Triclinic KNaCdSiS2Se2 from first principles

KNaCdSiS2Se2 was built from Ag2CdSiS2Se2 (C2) by replacing 50% of the Ag by Na in an ordered pattern, then replacing Ag by K.

Method
The DFT code relaxed the cell in r2SCAN, with the DFT code's soft PAW datasets, plane waves to 500 eV, Gaussian smearing of 0.02 eV. That geometry also served for the hybrid HSE06. A copy was also relaxed with PBEsol.

Computing times, on virtual CPUs of a shared Intel Xeon server
Method | k-points | One run
r2SCAN | 5×5×5 | 4.5 min on 2 CPUs
PBEsol | 5×5×5 | 2.3 min on 2 CPUs
r2SCAN+D3(BJ) | 5×5×5 | 3.6 min on 2 CPUs
HSE06 | 3×3×3 | 4 min on 1 CPU
HISS | 3×3×3 | 4.7 min on 1 CPU
One run is the wall time to compute the 8-atom cell from scratch, at fixed geometry with those k-points, plus any analysis of its bands, orbitals and charges, which differs between methods.

An atom moved by 0.9 Å as the cell relaxed, so its bonds may not be those that it was built with. The cell's proportions changed by 46% as it relaxed. The formation energy's elemental references include the S8 molecule.

Properties
Method | Band gap (eV) | Formation energy (eV/atom) | Volume per atom (Å³) | Mean static permittivity
r2SCAN | 1.90 | −1.014 | 24.94 | 11.7
HSE06 | 2.40 | n/a | n/a | n/a
PBEsol | 1.35 | −0.848 | 24.22 | 12.4

In r2SCAN the gap is indirect; the valence edge is mainly Se p and S p.

Stability
At 0 K, r2SCAN finds no imaginary vibration at the zone centre.

Structure
{"space_group": "P1 (No. 1)", "abc_angstrom": [5.424, 5.553, 7.019], "angles": [86.44, 71.05, 89.93], "sites": [["Si", "1a", 0.9262, 0.5068, 0.9999], ["S", "1a", 0.6377, 0.7095, 0.2061], ["S", "1a", 0.8073, 0.3082, 0.7949], ["Se", "1a", 0.0586, 0.2661, 0.225], ["Se", "1a", 0.2531, 0.7409, 0.7737], ["Na", "1a", 0.9258, 0.7083, 0.4861], ["K", "1a", 0.4234, 0.255, 0.5136], ["Cd", "1a", 0.4475, 0.0053, 0.0006]]}